Relaxed structures: Pd5Ag3

A uniaxial stress strained Pd5Ag3 along [010]. Positive strain is tensile. The atoms and the rest of the lattice relaxed, so that the only stress is the imposed one.

Pd5Ag3 (Cmmm), relaxed in AM05 (VASP):
{"group": "Cmmm", "cell": {"a": 7.814, "b": 7.97, "c": 3.908}, "sites": [["Ag", "2b", 0, 0.5, 0], ["Ag", "4h", 0.2499, 0.5, 0.5], ["Pd", "2a", 0, 0, 0], ["Pd", "4e", 0.25, 0.25, 0], ["Pd", "4j", 0, 0.2457, 0.5]]}

Pd5Ag3 (Cmmm), relaxed in rMS-RPBEl (VASP):
{"group": "Cmmm", "cell": {"a": 7.865, "b": 8.06, "c": 3.944}, "sites": [["Ag", "2b", 0, 0.5, 0], ["Ag", "4h", 0.2497, 0.5, 0.5], ["Pd", "2a", 0, 0, 0], ["Pd", "4e", 0.25, 0.25, 0], ["Pd", "4j", 0, 0.245, 0.5]]}

Pd5Ag3 (Cmmm), relaxed in HISS (our DFT code):
{"group": "Cmmm", "cell": {"a": 7.83, "b": 8.18, "c": 3.971}, "sites": [["Ag", "2b", 0, 0.5, 0], ["Ag", "4h", 0.2467, 0, 0.5], ["Pd", "2a", 0, 0, 0], ["Pd", "4e", 0.25, 0.25, 0], ["Pd", "4j", 0, 0.2497, 0.5]]}

Pd5Ag3 (Cmmm), -0.8% uniaxial strain along [010], relaxed in r2SCAN (our DFT code):
{"group": "Cmmm", "cell": {"a": 7.914, "b": 8.023, "c": 3.957}, "sites": [["Ag", "2b", 0, 0.5, 0], ["Ag", "4h", 0.2494, 0, 0.5], ["Pd", "2a", 0, 0, 0], ["Pd", "4e", 0.25, 0.25, 0], ["Pd", "4j", 0, 0.2465, 0.5]]}

Pd5Ag3 (Cmmm), -0.8% uniaxial strain along [010], relaxed in PBEsol (our DFT code):
{"group": "Cmmm", "cell": {"a": 7.855, "b": 7.912, "c": 3.922}, "sites": [["Ag", "2b", 0, 0.5, 0], ["Ag", "4h", 0.2498, 0.5, 0.5], ["Pd", "2a", 0, 0, 0], ["Pd", "4e", 0.25, 0.25, 0], ["Pd", "4j", 0, 0.2457, 0.5]]}

Pd5Ag3 (Cmmm), -0.8% uniaxial strain along [010], relaxed in AM05 (VASP):
{"group": "Cmmm", "cell": {"a": 7.846, "b": 7.906, "c": 3.918}, "sites": [["Ag", "2b", 0, 0.5, 0], ["Ag", "4h", 0.2498, 0.5, 0.5], ["Pd", "2a", 0, 0, 0], ["Pd", "4e", 0.25, 0.25, 0], ["Pd", "4j", 0, 0.2456, 0.5]]}

Pd5Ag3 (Cmmm), -0.8% uniaxial strain along [010], relaxed in rMS-RPBEl (VASP):
{"group": "Cmmm", "cell": {"a": 7.9, "b": 7.996, "c": 3.951}, "sites": [["Ag", "2b", 0, 0.5, 0], ["Ag", "4h", 0.2495, 0.5, 0.5], ["Pd", "2a", 0, 0, 0], ["Pd", "4e", 0.25, 0.25, 0], ["Pd", "4j", 0, 0.2448, 0.5]]}

Pd5Ag3 (Cmmm), -0.8% uniaxial strain along [010], relaxed in HISS (our DFT code):
{"group": "Cmmm", "cell": {"a": 7.855, "b": 8.116, "c": 3.983}, "sites": [["Ag", "2b", 0, 0.5, 0], ["Ag", "4h", 0.2467, 0, 0.5], ["Pd", "2a", 0, 0, 0], ["Pd", "4e", 0.25, 0.25, 0], ["Pd", "4j", 0, 0.2498, 0.5]]}

Pd5Ag3 (Cmmm), +0.8% uniaxial strain along [010], relaxed in r2SCAN (our DFT code):
{"group": "Cmmm", "cell": {"a": 7.85, "b": 8.152, "c": 3.936}, "sites": [["Ag", "2b", 0, 0.5, 0], ["Ag", "4h", 0.2491, 0, 0.5], ["Pd", "2a", 0, 0, 0], ["Pd", "4e", 0.25, 0.25, 0], ["Pd", "4j", 0, 0.2468, 0.5]]}

Pd5Ag3 (Cmmm), +0.8% uniaxial strain along [010], relaxed in PBEsol (our DFT code):
{"group": "Cmmm", "cell": {"a": 7.792, "b": 8.04, "c": 3.903}, "sites": [["Ag", "2b", 0, 0.5, 0], ["Ag", "4h", 0.25, 0, 0.5], ["Pd", "2a", 0, 0, 0], ["Pd", "4e", 0.25, 0.25, 0], ["Pd", "4j", 0, 0.2459, 0.5]]}

Pd5Ag3 (Cmmm), +0.8% uniaxial strain along [010], relaxed in AM05 (VASP):
{"group": "Cmmm", "cell": {"a": 7.783, "b": 8.034, "c": 3.899}, "sites": [["Ag", "2b", 0, 0.5, 0], ["Ag", "4h", 0.25, 0, 0.5], ["Pd", "2a", 0, 0, 0], ["Pd", "4e", 0.25, 0.25, 0], ["Pd", "4j", 0, 0.2458, 0.5]]}

Pd5Ag3 (Cmmm), +0.8% uniaxial strain along [010], relaxed in rMS-RPBEl (VASP):
{"group": "Cmmm", "cell": {"a": 7.83, "b": 8.125, "c": 3.937}, "sites": [["Ag", "2b", 0, 0.5, 0], ["Ag", "4h", 0.2499, 0.5, 0.5], ["Pd", "2a", 0, 0, 0], ["Pd", "4e", 0.25, 0.25, 0], ["Pd", "4j", 0, 0.2452, 0.5]]}

Pd5Ag3 (Cmmm), +0.8% uniaxial strain along [010], relaxed in HISS (our DFT code):
{"group": "Cmmm", "cell": {"a": 7.805, "b": 8.247, "c": 3.961}, "sites": [["Ag", "2b", 0, 0.5, 0], ["Ag", "4h", 0.2467, 0, 0.5], ["Pd", "2a", 0, 0, 0], ["Pd", "4e", 0.25, 0.25, 0], ["Pd", "4j", 0, 0.2497, 0.5]]}

Pd5Ag3 (Cmmm), +1.6% uniaxial strain along [010], relaxed in r2SCAN (our DFT code):
{"group": "Cmmm", "cell": {"a": 7.82, "b": 8.217, "c": 3.927}, "sites": [["Ag", "2b", 0, 0.5, 0], ["Ag", "4h", 0.249, 0, 0.5], ["Pd", "2a", 0, 0, 0], ["Pd", "4e", 0.25, 0.25, 0], ["Pd", "4j", 0, 0.2469, 0.5]]}

Pd5Ag3 (Cmmm), +1.6% uniaxial strain along [010], relaxed in PBEsol (our DFT code):
{"group": "Cmmm", "cell": {"a": 7.761, "b": 8.104, "c": 3.895}, "sites": [["Ag", "2b", 0, 0.5, 0], ["Ag", "4h", 0.2499, 0, 0.5], ["Pd", "2a", 0, 0, 0], ["Pd", "4e", 0.25, 0.25, 0], ["Pd", "4j", 0, 0.246, 0.5]]}

Pd5Ag3 (Cmmm), +1.6% uniaxial strain along [010], relaxed in AM05 (VASP):
{"group": "Cmmm", "cell": {"a": 7.752, "b": 8.097, "c": 3.891}, "sites": [["Ag", "2b", 0, 0.5, 0], ["Ag", "4h", 0.2499, 0, 0.5], ["Pd", "2a", 0, 0, 0], ["Pd", "4e", 0.25, 0.25, 0], ["Pd", "4j", 0, 0.2459, 0.5]]}

Pd5Ag3 (Cmmm), +1.6% uniaxial strain along [010], relaxed in rMS-RPBEl (VASP):
{"group": "Cmmm", "cell": {"a": 7.796, "b": 8.19, "c": 3.931}, "sites": [["Ag", "2b", 0, 0.5, 0], ["Ag", "4h", 0.2499, 0, 0.5], ["Pd", "2a", 0, 0, 0], ["Pd", "4e", 0.25, 0.25, 0], ["Pd", "4j", 0, 0.2454, 0.5]]}

Pd5Ag3 (Cmmm), +1.6% uniaxial strain along [010], relaxed in HSE06 (our DFT code):
{"group": "Cmmm", "cell": {"a": 7.775, "b": 8.271, "c": 3.965}, "sites": [["Ag", "2b", 0, 0.5, 0], ["Ag", "4h", 0.2474, 0, 0.5], ["Pd", "2a", 0, 0, 0], ["Pd", "4e", 0.25, 0.25, 0], ["Pd", "4j", 0, 0.2487, 0.5]]}

Pd5Ag3 (Cmmm), +1.6% uniaxial strain along [010], relaxed in HISS (our DFT code):
{"group": "Cmmm", "cell": {"a": 7.78, "b": 8.312, "c": 3.952}, "sites": [["Ag", "2b", 0, 0.5, 0], ["Ag", "4h", 0.2466, 0, 0.5], ["Pd", "2a", 0, 0, 0], ["Pd", "4e", 0.25, 0.25, 0], ["Pd", "4j", 0, 0.2497, 0.5]]}

Pd5Ag3 (Cmmm), +1.6% uniaxial strain along [010], other dimensions held, relaxed in r2SCAN (our DFT code):
{"group": "Cmmm", "cell": {"a": 7.881, "b": 8.217, "c": 3.946}, "sites": [["Ag", "2b", 0, 0.5, 0], ["Ag", "4h", 0.2489, 0, 0.5], ["Pd", "2a", 0, 0, 0], ["Pd", "4e", 0.25, 0.25, 0], ["Pd", "4j", 0, 0.2467, 0.5]]}

Pd5Ag3 (Cmmm), +1.6% uniaxial strain along [010], other dimensions held, relaxed in PBEsol (our DFT code):
{"group": "Cmmm", "cell": {"a": 7.823, "b": 8.104, "c": 3.912}, "sites": [["Ag", "2b", 0, 0.5, 0], ["Ag", "4h", 0.2498, 0, 0.5], ["Pd", "2a", 0, 0, 0], ["Pd", "4e", 0.25, 0.25, 0], ["Pd", "4j", 0, 0.2457, 0.5]]}

Pd5Ag3 (Cmmm), +1.6% uniaxial strain along [010], other dimensions held, relaxed in AM05 (VASP):
{"group": "Cmmm", "cell": {"a": 7.814, "b": 8.097, "c": 3.908}, "sites": [["Ag", "2b", 0, 0.5, 0], ["Ag", "4h", 0.2498, 0, 0.5], ["Pd", "2a", 0, 0, 0], ["Pd", "4e", 0.25, 0.25, 0], ["Pd", "4j", 0, 0.2457, 0.5]]}

Pd5Ag3 (Cmmm), +1.6% uniaxial strain along [010], other dimensions held, relaxed in rMS-RPBEl (VASP):
{"group": "Cmmm", "cell": {"a": 7.866, "b": 8.19, "c": 3.943}, "sites": [["Ag", "2b", 0, 0.5, 0], ["Ag", "4h", 0.2497, 0, 0.5], ["Pd", "2a", 0, 0, 0], ["Pd", "4e", 0.25, 0.25, 0], ["Pd", "4j", 0, 0.2453, 0.5]]}

Pd5Ag3 (Cmmm), +1.6% uniaxial strain along [010], other dimensions held, relaxed in HISS (our DFT code):
{"group": "Cmmm", "cell": {"a": 7.831, "b": 8.312, "c": 3.971}, "sites": [["Ag", "2b", 0, 0.5, 0], ["Ag", "4h", 0.2464, 0, 0.5], ["Pd", "2a", 0, 0, 0], ["Pd", "4e", 0.25, 0.25, 0], ["Pd", "4j", 0, 0.2498, 0.5]]}
